Relaxed structures: Li3PS4

In strained Li3PS4, one P atom in 4 was replaced by Si or Ge. All runs used one cell of 32 atoms, in which the atoms and the lattice normal to the strained plane relaxed.

Li3PS4 (Fmm2), under -0.75% of biaxial strain in the (110) plane (on the ordered crystal's own axes), relaxed in PBE (GPAW):
{"group": "Fmm2", "cell": {"a": 7.837, "b": 7.992, "c": 10.115}, "sites": [["Li", "4a", 0, 0, 0.4988], ["Li", "8b", 0.25, 0.25, 0.2485], ["P", "4a", 0, 0, 0.0001], ["S", "8c", 0, 0.2122, 0.8834], ["S", "8d", 0.2153, 0, 0.1186]]}

Si substituting for P in Li3PS4 (Fmm2), under -0.75% of biaxial strain in the (110) plane (on the ordered crystal's own axes), 1 in 4, spin-polarized, relaxed in PBE (GPAW):
{"group": "Imm2", "cell": {"a": 8.038, "b": 15.675, "c": 10.115}, "sites": [["Li", "2a", 0, 0, 0.4982], ["Li", "2b", 0, 0.5, 0.4902], ["Li", "4d", 0, 0.2476, 0.0009], ["Li", "8e", 0.2459, 0.3762, 0.2482], ["Li", "8e", 0.2473, 0.1266, 0.2484], ["P", "2b", 0, 0.5, 0.9967], ["P", "4d", 0, 0.2507, 0.5027], ["S", "4c", 0.2122, 0.5, 0.8812], ["S", "4c", 0.2179, 0, 0.8798], ["S", "4d", 0, 0.1113, 0.1222], ["S", "4d", 0, 0.1429, 0.621], ["S", "4d", 0, 0.3584, 0.6204], ["S", "4d", 0, 0.3918, 0.1135], ["S", "8e", 0.2109, 0.251, 0.3861], ["Si", "2a", 0, 0, 0.0005]]}

Ge substituting for P in Li3PS4 (Fmm2), under -0.75% of biaxial strain in the (110) plane (on the ordered crystal's own axes), 1 in 4, relaxed in PBE (GPAW):
{"group": "Imm2", "cell": {"a": 8.091, "b": 15.675, "c": 10.115}, "sites": [["Ge", "2a", 0, 0, 0.9999], ["Li", "2a", 0, 0, 0.5032], ["Li", "2b", 0, 0.5, 0.5085], ["Li", "4d", 0, 0.2476, 0.0001], ["Li", "8e", 0.245, 0.3758, 0.7542], ["Li", "8e", 0.248, 0.1275, 0.7502], ["P", "2b", 0, 0.5, 0.0046], ["P", "4d", 0, 0.251, 0.4963], ["S", "4c", 0.2109, 0.5, 0.1197], ["S", "4c", 0.2272, 0, 0.125], ["S", "4d", 0, 0.1161, 0.8719], ["S", "4d", 0, 0.1425, 0.3793], ["S", "4d", 0, 0.3579, 0.3771], ["S", "4d", 0, 0.3916, 0.8885], ["S", "8e", 0.2097, 0.2519, 0.6126]]}
